Relaxed structures from a DFT study of Fe on Mg's site in MgO (Fm-3m)

They can include metastable forms, forms that only their symmetry keeps from distorting, and reference structures, such as a clean host or a free molecule. Many lattices were held, and may come from another functional.

A supercell with the defect (1 Fe, 31 Mg and 32 O atoms, charge +1, net moment 5 μB), relaxed in r2SCAN:
64
Lattice="0 8.3859 0 -8.3859 0 0 0 0 8.3859" pbc="T T T"
O -6.334 0 0
Mg -4.193 0 0
O -2.053 0 0
Fe 0 0 0
Mg -6.272 2.114 0
O -4.193 2.084 0
Mg -2.114 2.114 0
O 0 2.053 0
O -6.302 4.193 0
Mg -4.193 4.193 0
O -2.084 4.193 0
Mg 0 4.193 0
Mg -6.272 6.272 0
O -4.193 6.302 0
Mg -2.114 6.272 0
O 0 6.334 0
Mg -6.272 0.001 2.114
O -4.193 0 2.084
Mg -2.114 0.001 2.114
O -0.001 0 2.053
O -6.297 2.09 2.09
Mg -4.193 2.101 2.101
O -2.09 2.09 2.09
Mg 0 2.115 2.114
Mg -6.285 4.193 2.101
O -4.193 4.193 2.092
Mg -2.101 4.193 2.101
O 0 4.193 2.084
O -6.297 6.297 2.09
Mg -4.193 6.286 2.101
O -2.09 6.297 2.09
Mg 0 6.272 2.114
O -6.302 0 4.193
Mg -4.193 0 4.193
O -2.084 0 4.193
Mg 0 0 4.193
Mg -6.285 2.101 4.193
O -4.193 2.092 4.193
Mg -2.101 2.101 4.193
O 0 2.084 4.193
O -6.295 4.193 4.193
Mg -4.193 4.193 4.193
O -2.092 4.193 4.193
Mg 0 4.193 4.193
Mg -6.285 6.285 4.193
O -4.193 6.295 4.193
Mg -2.101 6.285 4.193
O 0 6.302 4.193
Mg -6.272 0 6.272
O -4.193 0 6.302
Mg -2.114 0 6.272
O -0.001 0 6.333
O -6.297 2.09 6.296
Mg -4.193 2.101 6.285
O -2.09 2.09 6.296
Mg 0 2.114 6.272
Mg -6.285 4.193 6.285
O -4.193 4.193 6.294
Mg -2.101 4.193 6.285
O 0 4.193 6.302
O -6.297 6.297 6.296
Mg -4.193 6.285 6.285
O -2.09 6.297 6.296
Mg 0 6.272 6.272

A supercell with the defect (1 Fe, 107 Mg and 108 O atoms, charge +1, net moment 5 μB), relaxed in r2SCAN:
216
Lattice="0 12.5789 0 -12.5789 0 0 0 0 12.5789" pbc="T T T"
O -10.527 0 0
Mg -8.361 0 0
O -6.289 0 0
Mg -4.217 0 0
O -2.052 0 0
Fe 0 0 0
Mg -10.463 2.116 0
O -8.392 2.088 0
Mg -6.289 2.1 0
O -4.187 2.088 0
Mg -2.116 2.116 0
O 0 2.052 0
O -10.491 4.187 0
Mg -8.382 4.197 0
O -6.29 4.19 0
Mg -4.197 4.197 0
O -2.088 4.187 0
Mg 0 4.218 0
Mg -10.479 6.29 0
O -8.389 6.29 0
Mg -6.289 6.29 0
O -4.19 6.29 0
Mg -2.1 6.29 0
O 0 6.29 0
O -10.491 8.392 0
Mg -8.382 8.382 0
O -6.29 8.389 0
Mg -4.197 8.382 0
O -2.088 8.392 0
Mg 0 8.361 0
Mg -10.463 10.463 0
O -8.392 10.491 0
Mg -6.289 10.479 0
O -4.187 10.491 0
Mg -2.116 10.463 0
O 0 10.527 0
Mg -10.463 0 2.116
O -8.392 0 2.088
Mg -6.289 0 2.1
O -4.187 0 2.088
Mg -2.116 0 2.116
O 0 0 2.052
O -10.49 2.089 2.089
Mg -8.382 2.1 2.1
O -6.29 2.094 2.094
Mg -4.197 2.1 2.1
O -2.089 2.089 2.089
Mg 0 2.116 2.116
Mg -10.479 4.197 2.1
O -8.389 4.191 2.094
Mg -6.289 4.195 2.098
O -4.191 4.191 2.094
Mg -2.1 4.197 2.1
O 0 4.187 2.088
O -10.485 6.29 2.094
Mg -8.385 6.29 2.098
O -6.29 6.29 2.095
Mg -4.195 6.29 2.098
O -2.094 6.29 2.094
Mg 0 6.29 2.1
Mg -10.479 8.382 2.1
O -8.389 8.389 2.094
Mg -6.29 8.385 2.098
O -4.191 8.389 2.094
Mg -2.1 8.382 2.1
O 0 8.392 2.088
O -10.49 10.49 2.089
Mg -8.382 10.479 2.1
O -6.29 10.485 2.094
Mg -4.197 10.479 2.1
O -2.089 10.49 2.089
Mg 0 10.463 2.116
O -10.491 0 4.187
Mg -8.382 0 4.197
O -6.29 0 4.19
Mg -4.197 0 4.197
O -2.088 0 4.187
Mg 0 0 4.218
Mg -10.479 2.1 4.197
O -8.389 2.094 4.19
Mg -6.29 2.098 4.194
O -4.191 2.094 4.191
Mg -2.1 2.1 4.197
O 0 2.088 4.187
O -10.485 4.191 4.19
Mg -8.385 4.195 4.194
O -6.29 4.192 4.192
Mg -4.194 4.194 4.194
O -2.094 4.191 4.191
Mg 0 4.197 4.197
Mg -10.481 6.29 4.194
O -8.387 6.29 4.192
Mg -6.29 6.29 4.194
O -4.192 6.29 4.192
Mg -2.098 6.29 4.194
O 0 6.29 4.19
O -10.485 8.389 4.19
Mg -8.385 8.385 4.194
O -6.29 8.387 4.192
Mg -4.194 8.385 4.194
O -2.094 8.389 4.19
Mg 0 8.382 4.197
Mg -10.479 10.479 4.197
O -8.389 10.485 4.19
Mg -6.29 10.481 4.194
O -4.191 10.485 4.19
Mg -2.1 10.479 4.197
O 0 10.491 4.187
Mg -10.479 0 6.289
O -8.389 0 6.289
Mg -6.29 0 6.289
O -4.19 0 6.289
Mg -2.1 0 6.289
O 0 0 6.289
O -10.485 2.094 6.289
Mg -8.385 2.098 6.289
O -6.29 2.095 6.289
Mg -4.195 2.098 6.289
O -2.094 2.094 6.289
Mg 0 2.1 6.29
Mg -10.481 4.195 6.289
O -8.387 4.192 6.289
Mg -6.29 4.194 6.289
O -4.192 4.192 6.289
Mg -2.098 4.195 6.29
O 0 4.19 6.289
O -10.484 6.29 6.289
Mg -8.385 6.29 6.289
O -6.29 6.29 6.289
Mg -4.194 6.29 6.289
O -2.095 6.29 6.289
Mg 0 6.29 6.289
Mg -10.481 8.385 6.289
O -8.387 8.387 6.289
Mg -6.29 8.385 6.289
O -4.192 8.387 6.289
Mg -2.098 8.385 6.289
O 0 8.389 6.289
O -10.485 10.485 6.289
Mg -8.385 10.481 6.289
O -6.29 10.484 6.289
Mg -4.195 10.481 6.289
O -2.094 10.485 6.289
Mg 0 10.479 6.289
O -10.491 0 8.392
Mg -8.382 0 8.382
O -6.29 0 8.389
Mg -4.197 0 8.382
O -2.088 0 8.392
Mg 0 0 8.361
Mg -10.479 2.1 8.382
O -8.389 2.094 8.388
Mg -6.29 2.098 8.384
O -4.191 2.094 8.388
Mg -2.1 2.1 8.382
O 0 2.088 8.392
O -10.485 4.191 8.388
Mg -8.385 4.194 8.385
O -6.29 4.192 8.387
Mg -4.194 4.194 8.385
O -2.094 4.191 8.388
Mg 0 4.197 8.382
Mg -10.481 6.29 8.384
O -8.387 6.29 8.387
Mg -6.29 6.29 8.385
O -4.192 6.29 8.387
Mg -2.098 6.289 8.384
O 0 6.289 8.389
O -10.485 8.388 8.388
Mg -8.385 8.385 8.384
O -6.29 8.387 8.387
Mg -4.194 8.385 8.384
O -2.094 8.388 8.388
Mg 0 8.382 8.382
Mg -10.479 10.479 8.382
O -8.389 10.485 8.388
Mg -6.29 10.481 8.384
O -4.191 10.485 8.388
Mg -2.1 10.479 8.382
O 0 10.491 8.392
Mg -10.463 0 10.463
O -8.392 0 10.491
Mg -6.289 0 10.479
O -4.187 0 10.491
Mg -2.116 0 10.463
O 0 0 10.527
O -10.49 2.089 10.49
Mg -8.382 2.1 10.479
O -6.29 2.094 10.485
Mg -4.197 2.1 10.479
O -2.089 2.089 10.49
Mg 0 2.116 10.463
Mg -10.479 4.197 10.479
O -8.389 4.191 10.485
Mg -6.289 4.194 10.481
O -4.191 4.191 10.485
Mg -2.1 4.197 10.479
O 0 4.187 10.491
O -10.485 6.289 10.485
Mg -8.385 6.29 10.481
O -6.29 6.29 10.484
Mg -4.195 6.289 10.481
O -2.094 6.289 10.485
Mg 0 6.289 10.479
Mg -10.479 8.382 10.479
O -8.389 8.388 10.485
Mg -6.29 8.385 10.481
O -4.191 8.389 10.485
Mg -2.1 8.382 10.479
O 0 8.392 10.491
O -10.49 10.49 10.49
Mg -8.382 10.479 10.479
O -6.29 10.485 10.485
Mg -4.197 10.479 10.479
O -2.089 10.49 10.49
Mg 0 10.463 10.463

A supercell with the defect (1 Fe, 31 Mg and 32 O atoms, charge +1, net moment 5 μB), relaxed in HSE06 with r2SCAN's correction to the forces for the k-mesh:
64
Lattice="0 8.3936 0 -8.3936 0 0 0 0 8.3936" pbc="T T T"
O -6.347 0 0
Mg -4.197 0 0
O -2.047 0 0
Fe 0 0 0
O 0 2.047 0
Mg -6.278 2.117 0
O -4.197 2.086 0
Mg -2.117 2.117 0
O -6.309 4.197 0
Mg -4.197 4.197 0
O -2.086 4.197 0
Mg 0 4.197 0
Mg -6.278 6.278 0
O -4.197 6.309 0
Mg -2.117 6.278 0
O 0 6.347 0
O 0 0 2.047
Mg -6.278 0 2.116
O -4.197 0 2.085
Mg -2.117 0 2.116
O -6.302 2.093 2.092
Mg -4.197 2.103 2.103
O -2.093 2.093 2.092
Mg 0 2.117 2.116
Mg -6.291 4.197 2.103
O -4.197 4.197 2.093
Mg -2.103 4.197 2.103
O 0 4.197 2.085
O -6.302 6.302 2.092
Mg -4.197 6.291 2.103
O -2.093 6.302 2.092
Mg 0 6.278 2.116
O -6.309 0 4.197
Mg -4.197 0 4.197
O -2.086 0 4.197
Mg 0 0 4.197
Mg -6.291 2.103 4.197
O -4.197 2.094 4.197
Mg -2.103 2.103 4.197
O 0 2.086 4.197
O -6.301 4.197 4.197
Mg -4.197 4.197 4.197
O -2.094 4.197 4.197
Mg 0 4.197 4.197
Mg -6.291 6.291 4.197
O -4.197 6.301 4.197
Mg -2.103 6.291 4.197
O 0 6.309 4.197
Mg -6.278 0 6.277
O -4.197 0 6.308
Mg -2.117 0 6.277
O 0 0 6.347
O -6.302 2.093 6.301
Mg -4.197 2.103 6.291
O -2.093 2.093 6.301
Mg 0 2.117 6.277
Mg -6.291 4.197 6.291
O -4.197 4.197 6.3
Mg -2.103 4.197 6.291
O 0 4.197 6.308
O -6.302 6.302 6.301
Mg -4.197 6.291 6.291
O -2.093 6.302 6.301
Mg 0 6.278 6.277

A supercell with the defect (1 Fe, 31 Mg and 32 O atoms, charge +1, net moment 5 μB), relaxed in PBEsol with r2SCAN's correction to the forces for the k-mesh:
64
Lattice="0 8.4158 0 -8.4158 0 0 0 0 8.4158" pbc="T T T"
O -6.358 0 0
Mg -4.208 0 0
O -2.058 0 0
Fe 0 0 0
Mg -6.297 2.12 0
O -4.208 2.091 0
Mg -2.12 2.12 0
O -0.001 2.059 0
O -6.325 4.208 0
Mg -4.208 4.208 0
O -2.091 4.208 0
Mg 0 4.208 0
Mg -6.297 6.297 0
O -4.208 6.325 0
Mg -2.12 6.297 0
O 0 6.358 0
Mg -6.297 0 2.119
O -4.208 0 2.091
Mg -2.12 0 2.119
O 0 0 2.058
O -6.319 2.097 2.097
Mg -4.208 2.108 2.108
O -2.097 2.097 2.097
Mg 0 2.12 2.119
Mg -6.308 4.208 2.108
O -4.208 4.208 2.099
Mg -2.108 4.208 2.108
O 0 4.208 2.091
O -6.319 6.319 2.097
Mg -4.208 6.308 2.108
O -2.097 6.319 2.097
Mg 0 6.297 2.119
O -6.325 0 4.208
Mg -4.208 0 4.208
O -2.091 0 4.208
Mg 0 0 4.208
Mg -6.308 2.108 4.208
O -4.208 2.099 4.208
Mg -2.108 2.108 4.208
O 0 2.091 4.208
O -6.317 4.208 4.208
Mg -4.208 4.208 4.208
O -2.099 4.208 4.208
Mg 0 4.208 4.208
Mg -6.308 6.308 4.208
O -4.208 6.317 4.208
Mg -2.108 6.308 4.208
O 0 6.325 4.208
Mg -6.297 0 6.296
O -4.208 0 6.325
Mg -2.12 0 6.297
O -6.319 2.097 6.319
Mg -4.208 2.108 6.308
O -2.097 2.097 6.319
Mg 0 2.12 6.296
Mg -6.308 4.208 6.308
O -4.208 4.208 6.317
Mg -2.108 4.208 6.308
O 0 4.208 6.325
O -6.319 6.319 6.319
Mg -4.208 6.308 6.308
O -2.097 6.319 6.319
Mg 0 6.297 6.297
O 0 0 6.358
